Relaxed structures: MgZn7S6Se2

Biaxial strain was applied to MgZn7S6Se2 in the (0001) plane. Positive strain is tensile. Indices refer to the conventional cell of the ordered crystal (P3m1). The atoms and the rest of the lattice relaxed, so that the only stress is the imposed one.

MgZn7S6Se2 (P3m1), -3% biaxial strain in the (0001) plane, relaxed in r2SCAN (VASP):
{"group": "P3m1", "cell": {"a": 3.764, "c": 25.893}, "sites": [["Mg", "1a", 0, 0, 0.88], ["S", "1a", 0, 0, 0.3385], ["S", "1a", 0, 0, 0.9745], ["S", "1b", "1/3", "2/3", 0.0961], ["S", "1b", "1/3", "2/3", 0.591], ["S", "1c", "2/3", "1/3", 0.2171], ["S", "1c", "2/3", "1/3", 0.8434], ["Se", "1a", 0, 0, 0.7162], ["Se", "1c", "2/3", "1/3", 0.4638], ["Zn", "1a", 0, 0, 0.2486], ["Zn", "1a", 0, 0, 0.6221], ["Zn", "1b", "1/3", "2/3", 0.0064], ["Zn", "1b", "1/3", "2/3", 0.5017], ["Zn", "1c", "2/3", "1/3", 0.1272], ["Zn", "1c", "2/3", "1/3", 0.3697], ["Zn", "1c", "2/3", "1/3", 0.7542]]}

MgZn7S6Se2 (P3m1), -3% biaxial strain in the (0001) plane, relaxed in PBEsol (GPAW):
{"group": "P3m1", "cell": {"a": 3.744, "c": 25.801}, "sites": [["Mg", "1a", 0, 0, 0.8804], ["S", "1a", 0, 0, 0.3384], ["S", "1a", 0, 0, 0.9752], ["S", "1b", "1/3", "2/3", 0.0965], ["S", "1b", "1/3", "2/3", 0.5906], ["S", "1c", "2/3", "1/3", 0.2173], ["S", "1c", "2/3", "1/3", 0.8427], ["Se", "1a", 0, 0, 0.7157], ["Se", "1c", "2/3", "1/3", 0.4635], ["Zn", "1a", 0, 0, 0.2487], ["Zn", "1a", 0, 0, 0.6217], ["Zn", "1b", "1/3", "2/3", 0.007], ["Zn", "1b", "1/3", "2/3", 0.5016], ["Zn", "1c", "2/3", "1/3", 0.1277], ["Zn", "1c", "2/3", "1/3", 0.3696], ["Zn", "1c", "2/3", "1/3", 0.7538]]}

MgZn7S6Se2 (P3m1), -1.5% biaxial strain in the (0001) plane, relaxed in r2SCAN (VASP):
{"group": "P3m1", "cell": {"a": 3.822, "c": 25.634}, "sites": [["Mg", "1a", 0, 0, 0.8794], ["S", "1a", 0, 0, 0.3391], ["S", "1a", 0, 0, 0.9749], ["S", "1b", "1/3", "2/3", 0.0966], ["S", "1b", "1/3", "2/3", 0.5915], ["S", "1c", "2/3", "1/3", 0.2176], ["S", "1c", "2/3", "1/3", 0.8441], ["Se", "1a", 0, 0, 0.7169], ["Se", "1c", "2/3", "1/3", 0.4645], ["Zn", "1a", 0, 0, 0.248], ["Zn", "1a", 0, 0, 0.6215], ["Zn", "1b", "1/3", "2/3", 0.0057], ["Zn", "1b", "1/3", "2/3", 0.501], ["Zn", "1c", "2/3", "1/3", 0.1267], ["Zn", "1c", "2/3", "1/3", 0.3691], ["Zn", "1c", "2/3", "1/3", 0.7536]]}

MgZn7S6Se2 (P3m1), -1.5% biaxial strain in the (0001) plane, relaxed in PBEsol (GPAW):
{"group": "P3m1", "cell": {"a": 3.802, "c": 25.534}, "sites": [["Mg", "1a", 0, 0, 0.8798], ["S", "1a", 0, 0, 0.3391], ["S", "1a", 0, 0, 0.9757], ["S", "1b", "1/3", "2/3", 0.097], ["S", "1b", "1/3", "2/3", 0.5913], ["S", "1c", "2/3", "1/3", 0.2178], ["S", "1c", "2/3", "1/3", 0.8434], ["Se", "1a", 0, 0, 0.7164], ["Se", "1c", "2/3", "1/3", 0.4642], ["Zn", "1a", 0, 0, 0.2481], ["Zn", "1a", 0, 0, 0.6212], ["Zn", "1b", "1/3", "2/3", 0.0063], ["Zn", "1b", "1/3", "2/3", 0.5009], ["Zn", "1c", "2/3", "1/3", 0.127], ["Zn", "1c", "2/3", "1/3", 0.369], ["Zn", "1c", "2/3", "1/3", 0.7533]]}

MgZn7S6Se2 (P3m1), +1.5% biaxial strain in the (0001) plane, relaxed in r2SCAN (VASP):
{"group": "P3m1", "cell": {"a": 3.939, "c": 25.149}, "sites": [["Mg", "1a", 0, 0, 0.8781], ["S", "1a", 0, 0, 0.3401], ["S", "1a", 0, 0, 0.9756], ["S", "1b", "1/3", "2/3", 0.0972], ["S", "1b", "1/3", "2/3", 0.5928], ["S", "1c", "2/3", "1/3", 0.2184], ["S", "1c", "2/3", "1/3", 0.8457], ["Se", "1a", 0, 0, 0.7184], ["Se", "1c", "2/3", "1/3", 0.4658], ["Zn", "1a", 0, 0, 0.2468], ["Zn", "1a", 0, 0, 0.6207], ["Zn", "1b", "1/3", "2/3", 0.0043], ["Zn", "1b", "1/3", "2/3", 0.5], ["Zn", "1c", "2/3", "1/3", 0.1253], ["Zn", "1c", "2/3", "1/3", 0.3681], ["Zn", "1c", "2/3", "1/3", 0.7531]]}

MgZn7S6Se2 (P3m1), +1.5% biaxial strain in the (0001) plane, relaxed in PBEsol (GPAW):
{"group": "P3m1", "cell": {"a": 3.918, "c": 25.027}, "sites": [["Mg", "1a", 0, 0, 0.8784], ["S", "1a", 0, 0, 0.3402], ["S", "1a", 0, 0, 0.9765], ["S", "1b", "1/3", "2/3", 0.0978], ["S", "1b", "1/3", "2/3", 0.5925], ["S", "1c", "2/3", "1/3", 0.2187], ["S", "1c", "2/3", "1/3", 0.8449], ["Se", "1a", 0, 0, 0.7179], ["Se", "1c", "2/3", "1/3", 0.4655], ["Zn", "1a", 0, 0, 0.247], ["Zn", "1a", 0, 0, 0.6203], ["Zn", "1b", "1/3", "2/3", 0.0049], ["Zn", "1b", "1/3", "2/3", 0.4998], ["Zn", "1c", "2/3", "1/3", 0.1257], ["Zn", "1c", "2/3", "1/3", 0.368], ["Zn", "1c", "2/3", "1/3", 0.7524]]}

MgZn7S6Se2 (P3m1), +3% biaxial strain in the (0001) plane, relaxed in r2SCAN (VASP):
{"group": "P3m1", "cell": {"a": 3.997, "c": 24.917}, "sites": [["Mg", "1a", 0, 0, 0.8774], ["S", "1a", 0, 0, 0.3406], ["S", "1a", 0, 0, 0.9758], ["S", "1b", "1/3", "2/3", 0.0976], ["S", "1b", "1/3", "2/3", 0.5933], ["S", "1c", "2/3", "1/3", 0.2187], ["S", "1c", "2/3", "1/3", 0.8463], ["Se", "1a", 0, 0, 0.7191], ["Se", "1c", "2/3", "1/3", 0.4663], ["Zn", "1a", 0, 0, 0.2464], ["Zn", "1a", 0, 0, 0.6205], ["Zn", "1b", "1/3", "2/3", 0.0037], ["Zn", "1b", "1/3", "2/3", 0.4994], ["Zn", "1c", "2/3", "1/3", 0.1247], ["Zn", "1c", "2/3", "1/3", 0.3677], ["Zn", "1c", "2/3", "1/3", 0.7527]]}

MgZn7S6Se2 (P3m1), +3% biaxial strain in the (0001) plane, relaxed in PBEsol (GPAW):
{"group": "P3m1", "cell": {"a": 3.976, "c": 24.786}, "sites": [["Mg", "1a", 0, 0, 0.8776], ["S", "1a", 0, 0, 0.3408], ["S", "1a", 0, 0, 0.9767], ["S", "1b", "1/3", "2/3", 0.0981], ["S", "1b", "1/3", "2/3", 0.5931], ["S", "1c", "2/3", "1/3", 0.2191], ["S", "1c", "2/3", "1/3", 0.8457], ["Se", "1a", 0, 0, 0.7186], ["Se", "1c", "2/3", "1/3", 0.4662], ["Zn", "1a", 0, 0, 0.2465], ["Zn", "1a", 0, 0, 0.6199], ["Zn", "1b", "1/3", "2/3", 0.0042], ["Zn", "1b", "1/3", "2/3", 0.4993], ["Zn", "1c", "2/3", "1/3", 0.1251], ["Zn", "1c", "2/3", "1/3", 0.3675], ["Zn", "1c", "2/3", "1/3", 0.7521]]}

MgZn7S6Se2 (P3m1), +3% biaxial strain in the (0001) plane, other dimensions held, relaxed in r2SCAN (VASP):
{"group": "P3m1", "cell": {"a": 3.997, "c": 25.385}, "sites": [["Mg", "1a", 0, 0, 0.8778], ["S", "1a", 0, 0, 0.3401], ["S", "1a", 0, 0, 0.9756], ["S", "1b", "1/3", "2/3", 0.0973], ["S", "1b", "1/3", "2/3", 0.5927], ["S", "1c", "2/3", "1/3", 0.2184], ["S", "1c", "2/3", "1/3", 0.8456], ["Se", "1a", 0, 0, 0.7186], ["Se", "1c", "2/3", "1/3", 0.4659], ["Zn", "1a", 0, 0, 0.2469], ["Zn", "1a", 0, 0, 0.6208], ["Zn", "1b", "1/3", "2/3", 0.0044], ["Zn", "1b", "1/3", "2/3", 0.4998], ["Zn", "1c", "2/3", "1/3", 0.1254], ["Zn", "1c", "2/3", "1/3", 0.3681], ["Zn", "1c", "2/3", "1/3", 0.7529]]}

MgZn7S6Se2 (P3m1), +3% biaxial strain in the (0001) plane, other dimensions held, relaxed in PBEsol (GPAW):
{"group": "P3m1", "cell": {"a": 3.976, "c": 25.277}, "sites": [["Mg", "1a", 0, 0, 0.878], ["S", "1a", 0, 0, 0.3403], ["S", "1a", 0, 0, 0.9764], ["S", "1b", "1/3", "2/3", 0.0978], ["S", "1b", "1/3", "2/3", 0.5925], ["S", "1c", "2/3", "1/3", 0.2188], ["S", "1c", "2/3", "1/3", 0.8448], ["Se", "1a", 0, 0, 0.718], ["Se", "1c", "2/3", "1/3", 0.4658], ["Zn", "1a", 0, 0, 0.2471], ["Zn", "1a", 0, 0, 0.6203], ["Zn", "1b", "1/3", "2/3", 0.0049], ["Zn", "1b", "1/3", "2/3", 0.4997], ["Zn", "1c", "2/3", "1/3", 0.1258], ["Zn", "1c", "2/3", "1/3", 0.3681], ["Zn", "1c", "2/3", "1/3", 0.7522]]}
